Relaxed structures: Cs2CaMn2Te4

Biaxial strain was applied to Cs2CaMn2Te4 in the (010) plane. Positive strain is tensile. Indices refer to the conventional cell of the ordered crystal (C2/m). The atoms and the rest of the lattice relaxed, so that the only stress is the imposed one.

Cs2CaMn2Te4 (C2/m), spin-polarized, relaxed in r2SCAN (VASP):
{"group": "C2/m", "cell": {"a": 17.234, "b": 4.565, "c": 9.014, "beta": 108.67}, "sites": [["Ca", "2a", 0, 0, 0], ["Cs", "4i", 0.1265, 0, 0.5433], ["Mn", "4i", 0.177, 0.5, 0.9769], ["Te", "4i", 0.0243, 0.5, 0.7737], ["Te", "4i", 0.2031, 0, 0.1655]]}

Cs2CaMn2Te4 (C2/m), spin-polarized, relaxed in PBEsol (VASP):
{"group": "C2/m", "cell": {"a": 16.753, "b": 4.425, "c": 8.869, "beta": 108.93}, "sites": [["Ca", "2a", 0, 0, 0], ["Cs", "4i", 0.1272, 0, 0.5432], ["Mn", "4i", 0.1816, 0.5, 0.9783], ["Te", "4i", 0.027, 0.5, 0.7728], ["Te", "4i", 0.2029, 0, 0.1669]]}

Cs2CaMn2Te4 (C2/m), +0.8% biaxial strain in the (010) plane, spin-polarized, relaxed in r2SCAN (VASP):
{"group": "C2/m", "cell": {"a": 17.368, "b": 4.543, "c": 9.084, "beta": 108.67}, "sites": [["Ca", "2a", 0, 0, 0], ["Cs", "4i", 0.1261, 0, 0.5426], ["Mn", "4i", 0.1772, 0.5, 0.9756], ["Te", "4i", 0.0251, 0.5, 0.7748], ["Te", "4i", 0.2032, 0, 0.1646]]}

Cs2CaMn2Te4 (C2/m), +0.8% biaxial strain in the (010) plane, spin-polarized, relaxed in PBEsol (VASP):
{"group": "C2/m", "cell": {"a": 16.888, "b": 4.405, "c": 8.941, "beta": 108.92}, "sites": [["Ca", "2a", 0, 0, 0], ["Cs", "4i", 0.1267, 0, 0.5427], ["Mn", "4i", 0.1819, 0.5, 0.9773], ["Te", "4i", 0.0279, 0.5, 0.774], ["Te", "4i", 0.2029, 0, 0.1659]]}

Cs2CaMn2Te4 (C2/m), +1.6% biaxial strain in the (010) plane, spin-polarized, relaxed in r2SCAN (VASP):
{"group": "C2/m", "cell": {"a": 17.506, "b": 4.526, "c": 9.156, "beta": 108.67}, "sites": [["Ca", "2a", 0, 0, 0], ["Cs", "4i", 0.1256, 0, 0.5421], ["Mn", "4i", 0.1774, 0.5, 0.9747], ["Te", "4i", 0.0259, 0.5, 0.7761], ["Te", "4i", 0.2034, 0, 0.1638]]}

Cs2CaMn2Te4 (C2/m), +1.6% biaxial strain in the (010) plane, spin-polarized, relaxed in PBEsol (VASP):
{"group": "C2/m", "cell": {"a": 17.022, "b": 4.389, "c": 9.012, "beta": 108.92}, "sites": [["Ca", "2a", 0, 0, 0], ["Cs", "4i", 0.1263, 0, 0.5425], ["Mn", "4i", 0.1821, 0.5, 0.976], ["Te", "4i", 0.0287, 0.5, 0.7752], ["Te", "4i", 0.2028, 0, 0.1649]]}

Cs2CaMn2Te4 (C2/m), +2.4% biaxial strain in the (010) plane, spin-polarized, relaxed in r2SCAN (VASP):
{"group": "C2/m", "cell": {"a": 17.644, "b": 4.508, "c": 9.229, "beta": 108.67}, "sites": [["Ca", "2a", 0, 0, 0], ["Cs", "4i", 0.1251, 0, 0.5418], ["Mn", "4i", 0.1776, 0.5, 0.9731], ["Te", "4i", 0.0267, 0.5, 0.7772], ["Te", "4i", 0.2033, 0, 0.1627]]}

Cs2CaMn2Te4 (C2/m), +2.4% biaxial strain in the (010) plane, spin-polarized, relaxed in PBEsol (VASP):
{"group": "C2/m", "cell": {"a": 17.156, "b": 4.372, "c": 9.083, "beta": 108.92}, "sites": [["Ca", "2a", 0, 0, 0], ["Cs", "4i", 0.1258, 0, 0.5424], ["Mn", "4i", 0.1822, 0.5, 0.9748], ["Te", "4i", 0.0295, 0.5, 0.7764], ["Te", "4i", 0.2029, 0, 0.1638]]}

Cs2CaMn2Te4 (C2/m), +2.4% biaxial strain in the (010) plane, other dimensions held, spin-polarized, relaxed in r2SCAN (VASP):
{"group": "C2/m", "cell": {"a": 17.644, "b": 4.565, "c": 9.229, "beta": 108.67}, "sites": [["Ca", "2c", 0, 0, 0.5], ["Cs", "4i", 0.125, 0, 0.0432], ["Mn", "4i", 0.1776, 0.5, 0.4749], ["Te", "4i", 0.0266, 0.5, 0.2783], ["Te", "4i", 0.2034, 0, 0.6617]]}

Cs2CaMn2Te4 (C2/m), +2.4% biaxial strain in the (010) plane, other dimensions held, spin-polarized, relaxed in PBEsol (VASP):
{"group": "C2/m", "cell": {"a": 17.156, "b": 4.426, "c": 9.083, "beta": 108.92}, "sites": [["Ca", "2a", 0, 0, 0], ["Cs", "4i", 0.1256, 0, 0.544], ["Mn", "4i", 0.182, 0.5, 0.9765], ["Te", "4i", 0.0292, 0.5, 0.7774], ["Te", "4i", 0.203, 0, 0.1626]]}
